Relaxed structures: HfSnS4

In HfSnS4, a fraction x of the Sn atoms was replaced by Zr. Every composition used one cell of 12 atoms with 2 of these sites, and the atoms and the lattice relaxed.

HfZrS4 (Imma), relaxed in PBE (VASP):
{"group": "Imma", "cell": {"a": 7.339, "b": 7.41, "c": 10.429}, "sites": [["Hf", "4c", 0.25, 0.25, 0.25], ["S", "8h", 0, 0.0102, 0.253], ["S", "8i", 0.2439, 0.25, 0.4948], ["Zr", "4b", 0, 0, 0.5]]}
